Relaxed structures: Mg3Ir2ZnSi2

In Mg3Ir2ZnSi2, one Mg atom in 12 (next to 4 Ir, 4 Mg and 3 Si) was replaced by Mn, Cu or Cd. All runs used one cell of 32 atoms, in which the atoms and the lattice relaxed.

Mg3Ir2ZnSi2 (P3m1), relaxed in PBEsol:
{"group": "P3m1", "cell": {"a": 4.131, "c": 8.61}, "sites": [["Ir", "1a", 0, 0, 0.3173], ["Ir", "1b", "1/3", "2/3", 0.8256], ["Mg", "1a", 0, 0, 0.0011], ["Mg", "1a", 0, 0, 0.6537], ["Mg", "1b", "1/3", "2/3", 0.4826], ["Si", "1c", "2/3", "1/3", 0.3098], ["Si", "1c", "2/3", "1/3", 0.8221], ["Zn", "1b", "1/3", "2/3", 0.1507]]}

Mn substituting for Mg (next to 4 Ir, 4 Mg and 3 Si) in Mg3Ir2ZnSi2 (P3m1), 1 in 12, spin-polarized, relaxed in r2SCAN:
{"group": "P3m1", "cell": {"a": 8.264, "c": 8.637}, "sites": [["Ir", "1a", 0, 0, 0.6836], ["Ir", "1c", "2/3", "1/3", 0.1775], ["Ir", "3d", 0.0005, 0.5002, 0.6818], ["Ir", "3d", 0.1661, 0.3323, 0.1762], ["Mg", "1a", 0, 0, 0.9985], ["Mg", "1c", "2/3", "1/3", 0.5176], ["Mg", "3d", 0.0035, 0.5017, 0.3479], ["Mg", "3d", 0.1617, 0.3234, 0.5163], ["Mg", "3d", 0.5005, 0.001, 0.0001], ["Mn", "1a", 0, 0, 0.3322], ["Si", "1b", "1/3", "2/3", 0.1758], ["Si", "1b", "1/3", "2/3", 0.6831], ["Si", "3d", 0.3335, 0.1667, 0.1826], ["Si", "3d", 0.3343, 0.1672, 0.691], ["Zn", "1c", "2/3", "1/3", 0.8483], ["Zn", "3d", 0.1676, 0.3352, 0.8481]]}

Mn substituting for Mg (next to 4 Ir, 4 Mg and 3 Si) in Mg3Ir2ZnSi2 (P3m1), 1 in 12, spin-polarized, relaxed in PBEsol:
{"group": "P3m1", "cell": {"a": 8.252, "c": 8.576}, "sites": [["Ir", "1a", 0, 0, 0.6862], ["Ir", "1c", "2/3", "1/3", 0.1787], ["Ir", "3d", 0.0009, 0.5004, 0.6819], ["Ir", "3d", 0.1658, 0.3316, 0.1763], ["Mg", "1a", 0, 0, 0.9969], ["Mg", "1c", "2/3", "1/3", 0.515], ["Mg", "3d", 0.0074, 0.5037, 0.3508], ["Mg", "3d", 0.1576, 0.3152, 0.5134], ["Mg", "3d", 0.5014, 0.0027, 0.0006], ["Mn", "1a", 0, 0, 0.3201], ["Si", "1b", "1/3", "2/3", 0.1711], ["Si", "1b", "1/3", "2/3", 0.6787], ["Si", "3d", 0.3336, 0.1668, 0.1868], ["Si", "3d", 0.3349, 0.1675, 0.6931], ["Zn", "1c", "2/3", "1/3", 0.8482], ["Zn", "3d", 0.1689, 0.3378, 0.8484]]}

Cu substituting for Mg (next to 4 Ir, 4 Mg and 3 Si) in Mg3Ir2ZnSi2 (P3m1), 1 in 12, relaxed in r2SCAN:
{"group": "P3m1", "cell": {"a": 8.227, "c": 8.661}, "sites": [["Cu", "1a", 0, 0, 0.3146], ["Ir", "1a", 0, 0, 0.6984], ["Ir", "1c", "2/3", "1/3", 0.1856], ["Ir", "3d", 0.0015, 0.5007, 0.6799], ["Ir", "3d", 0.1678, 0.3357, 0.172], ["Mg", "1a", 0, 0, 0.0028], ["Mg", "1c", "2/3", "1/3", 0.5129], ["Mg", "3d", 0.0143, 0.5071, 0.3521], ["Mg", "3d", 0.1481, 0.2962, 0.508], ["Mg", "3d", 0.5049, 0.0098, 0.0012], ["Si", "1b", "1/3", "2/3", 0.1641], ["Si", "1b", "1/3", "2/3", 0.6683], ["Si", "3d", 0.3291, 0.1645, 0.1939], ["Si", "3d", 0.3351, 0.1676, 0.6959], ["Zn", "1c", "2/3", "1/3", 0.8437], ["Zn", "3d", 0.1706, 0.3412, 0.8498]]}

Cu substituting for Mg (next to 4 Ir, 4 Mg and 3 Si) in Mg3Ir2ZnSi2 (P3m1), 1 in 12, relaxed in PBEsol:
{"group": "P3m1", "cell": {"a": 8.219, "c": 8.608}, "sites": [["Cu", "1a", 0, 0, 0.3154], ["Ir", "1a", 0, 0, 0.6978], ["Ir", "1c", "2/3", "1/3", 0.1846], ["Ir", "3d", 0.0015, 0.5007, 0.6803], ["Ir", "3d", 0.1677, 0.3354, 0.1716], ["Mg", "1a", 0, 0, 0.0024], ["Mg", "1c", "2/3", "1/3", 0.5117], ["Mg", "3d", 0.0149, 0.5075, 0.353], ["Mg", "3d", 0.1481, 0.2962, 0.5069], ["Mg", "3d", 0.505, 0.01, 0.0009], ["Si", "1b", "1/3", "2/3", 0.1629], ["Si", "1b", "1/3", "2/3", 0.6677], ["Si", "3d", 0.329, 0.1645, 0.1942], ["Si", "3d", 0.3351, 0.1676, 0.6969], ["Zn", "1c", "2/3", "1/3", 0.8447], ["Zn", "3d", 0.1709, 0.3418, 0.8501]]}

Cd substituting for Mg (next to 4 Ir, 4 Mg and 3 Si) in Mg3Ir2ZnSi2 (P3m1), 1 in 12, relaxed in r2SCAN:
{"group": "P3m1", "cell": {"a": 8.271, "c": 8.692}, "sites": [["Cd", "1a", 0, 0, 0.3556], ["Ir", "1a", 0, 0, 0.6881], ["Ir", "1c", "2/3", "1/3", 0.175], ["Ir", "3d", 0.0002, 0.5001, 0.6818], ["Ir", "3d", 0.1675, 0.3351, 0.1714], ["Mg", "1a", 0, 0, 0.0011], ["Mg", "1c", "2/3", "1/3", 0.5181], ["Mg", "3d", 0.0012, 0.5006, 0.3441], ["Mg", "3d", 0.1655, 0.3311, 0.5194], ["Mg", "3d", 0.5003, 0.0006, 0.9984], ["Si", "1b", "1/3", "2/3", 0.1755], ["Si", "1b", "1/3", "2/3", 0.6879], ["Si", "3d", 0.3339, 0.1669, 0.1765], ["Si", "3d", 0.3345, 0.1673, 0.6923], ["Zn", "1c", "2/3", "1/3", 0.848], ["Zn", "3d", 0.1668, 0.3336, 0.8492]]}

Cd substituting for Mg (next to 4 Ir, 4 Mg and 3 Si) in Mg3Ir2ZnSi2 (P3m1), 1 in 12, relaxed in PBEsol:
{"group": "P3m1", "cell": {"a": 8.262, "c": 8.635}, "sites": [["Cd", "1a", 0, 0, 0.3547], ["Ir", "1a", 0, 0, 0.6877], ["Ir", "1c", "2/3", "1/3", 0.1748], ["Ir", "3d", 0.0002, 0.5001, 0.6821], ["Ir", "3d", 0.1674, 0.3348, 0.1715], ["Mg", "1a", 0, 0, 0.0008], ["Mg", "1c", "2/3", "1/3", 0.5167], ["Mg", "3d", 0.0013, 0.5006, 0.3455], ["Mg", "3d", 0.1653, 0.3306, 0.5175], ["Mg", "3d", 0.5003, 0.0005, 0.9982], ["Si", "1b", "1/3", "2/3", 0.1754], ["Si", "1b", "1/3", "2/3", 0.6883], ["Si", "3d", 0.3337, 0.1668, 0.1765], ["Si", "3d", 0.3344, 0.1672, 0.693], ["Zn", "1c", "2/3", "1/3", 0.8489], ["Zn", "3d", 0.1668, 0.3337, 0.8497]]}
